Relaxed structures: NaTaN2

In NaTaN2, every Ta atom was replaced by Nb or Sb. Each began in the structure of NaTaN2, and the atoms and the lattice relaxed within its symmetry.

NaTaN2 (R-3m), relaxed in LDA (SIESTA):
{"group": "R-3m", "cell": {"a": 3.088, "c": 16.683}, "sites": [["N", "6c", 0, 0, 0.2682], ["Na", "3b", 0, 0, 0.5], ["Ta", "3a", 0, 0, 0]]}

NaNbN2 (R-3m), unstable to distortion according to a learned potential, relaxed in LDA (SIESTA):
{"group": "R-3m", "cell": {"a": 3.095, "c": 16.668}, "sites": [["N", "6c", 0, 0, 0.2678], ["Na", "3b", 0, 0, 0.5], ["Nb", "3a", 0, 0, 0]]}

NaSbN2 (R-3m), relaxed in PBE (GPAW):
{"group": "R-3m", "cell": {"a": 3.198, "c": 17.435}, "sites": [["N", "6c", 0, 0, 0.268], ["Na", "3b", 0, 0, 0.5], ["Sb", "3a", 0, 0, 0]]}

NaSbN2 (R-3m), relaxed in LDA (SIESTA):
{"group": "R-3m", "cell": {"a": 3.187, "c": 17.031}, "sites": [["N", "6c", 0, 0, 0.2656], ["Na", "3b", 0, 0, 0.5], ["Sb", "3a", 0, 0, 0]]}
